Relaxed structures: Cd3ZnSe4

One point defect at a time was put into Cd3ZnSe4: Se vacancy; Zn-on-Cd antisite; Zn interstitial. The perfect cell has 32 atoms. Its lattice was held, and the atoms relaxed.

A neutral Se vacancy in Cd3ZnSe4 (P-43m), 32-atom cell, relaxed in LDA (SIESTA):
{"group": "R3m", "cell": {"a": 16.77, "c": 10.27}, "sites": [["Cd", "9b", 0.0596, 0.1192, 0.6697], ["Cd", "9b", 0.1684, 0.0842, 0.3354], ["Cd", "18c", 0.079, 0.411, 0.6582], ["Se", "9b", 0.0031, 0.5016, 0.7622], ["Se", "9b", 0.0867, 0.1734, 0.4181], ["Se", "9b", 0.1646, 0.0823, 0.0782], ["Se", "18c", 0.0964, 0.4268, 0.4043], ["Zn", "3a", 0, 0, 0.0549], ["Zn", "9b", 0.1676, 0.3352, 0.3391]]}

A neutral Zn-on-Cd antisite in Cd3ZnSe4 (P-43m), 32-atom cell, relaxed in LDA (SIESTA):
{"group": "I-42m", "cell": {"a": 11.858, "c": 11.858}, "sites": [["Cd", "2a", 0, 0, 0], ["Cd", "4c", 0, 0.5, 0], ["Cd", "16j", 0.0002, 0.2475, 0.7478], ["Se", "8i", 0.1236, 0.1236, 0.6126], ["Se", "8i", 0.1319, 0.1319, 0.1186], ["Se", "16j", 0.1299, 0.3685, 0.8794], ["Zn", "2b", 0, 0, 0.5], ["Zn", "8i", 0.2475, 0.2475, 0.4996]]}

A neutral Zn interstitial in Cd3ZnSe4 (P-43m), 32-atom cell, relaxed in r2SCAN (VASP):
{"group": "I-43m", "cell": {"a": 12.036}, "sites": [["Cd", "12d", 0, 0.25, 0.5], ["Cd", "12e", 0, 0, 0.2481], ["Se", "8c", 0.1391, 0.1391, 0.8609], ["Se", "24g", 0.1292, 0.1292, 0.3686], ["Zn", "2a", 0, 0, 0], ["Zn", "8c", 0.2436, 0.2436, 0.2436]]}

A neutral Zn interstitial in Cd3ZnSe4 (P-43m), 32-atom cell, relaxed in PBEsol (VASP):
{"group": "I-43m", "cell": {"a": 11.95}, "sites": [["Cd", "12d", 0, 0.25, 0.5], ["Cd", "12e", 0, 0, 0.248], ["Se", "8c", 0.1385, 0.1385, 0.8615], ["Se", "24g", 0.129, 0.129, 0.3688], ["Zn", "2a", 0, 0, 0], ["Zn", "8c", 0.2436, 0.2436, 0.2436]]}

A neutral Zn interstitial in Cd3ZnSe4 (P-43m), 32-atom cell, relaxed in LDA (SIESTA):
{"group": "I-43m", "cell": {"a": 11.858}, "sites": [["Cd", "12d", 0, 0.25, 0.5], ["Cd", "12e", 0, 0, 0.245], ["Se", "8c", 0.1398, 0.1398, 0.8602], ["Se", "24g", 0.1276, 0.1276, 0.3691], ["Zn", "2a", 0, 0, 0], ["Zn", "8c", 0.2413, 0.2413, 0.2413]]}
